Computed properties of Mn2NbVO7 (Cm)

This crystal was derived from Mn2V2O7 (C2/m) by replacing 50% of the V by Nb in an ordered pattern.

The geometry is from PBEsol (420 eV cutoff) under symmetry constraints. Single-point runs followed with the hybrid PBEsol0. Values from the machine-learned potential MACE-MPA-0 follow a separate relaxation.

Computing times, on virtual CPUs of a shared Intel Xeon (Granite Rapids) server
Method | k-points | One run
PBEsol | 5×5×5 | 2.9 min on 2 CPUs
r2SCAN+rVV10 | 5×5×5 | 3.9 min on 2 CPUs
PBEsol0 | 3×3×3 | 4.9 min on 2 CPUs
MACE-MPA-0 | n/a | under 1 s on 1 CPU
One run is the wall time to compute the 11-atom cell from scratch, at fixed geometry with those k-points, plus any analysis of its bands, orbitals and charges, which differs between methods.

The PBEsol0 k-mesh misses a band edge, which was reached by a step of 0.17 eV along the PBEsol bands. The formation energy's elemental references include antiferromagnetic fcc Mn. Bulk Mn2NbVO7 was computed with parallel spins. At its relaxed geometry under PBEsol, one antiparallel start ends within 15 meV per magnetic atom, so the true order is left open.

Property | PBEsol | PBEsol0 | MACE-MPA-0
Band gap (eV) | 0.44 | 2.52 | n/a
Formation energy (eV/atom) | −2.136 | n/a | n/a
Spin moment per atom (μB) | 0.91 | 0.91 | n/a
Volume per atom (Å³) | 12.96 | n/a | 14.21

In PBEsol the valence edge is mainly Mn d and O p.

At 0 K, PBEsol finds no imaginary vibration at the zone centre.

data_Mn2NbVO7
_symmetry_space_group_name_H-M 'Cm'
_symmetry_Int_Tables_number 8
_cell_length_a 6.468
_cell_length_b 8.704
_cell_length_c 5.178
_cell_angle_alpha 90
_cell_angle_beta 102.11
_cell_angle_gamma 90
loop_
_atom_site_label
_atom_site_fract_x
_atom_site_fract_y
_atom_site_fract_z
O1 0.4908 0 0.493
O2 0.2765 0.165 0.7924
O3 0.2275 0.323 0.1932
O4 0.068 0 0.2955
O5 0.9272 0 0.7445
Nb1 0.7541 0 0.3955
V1 0.2536 0 0.6075
Mn1 0.4991 0.3122 0.9965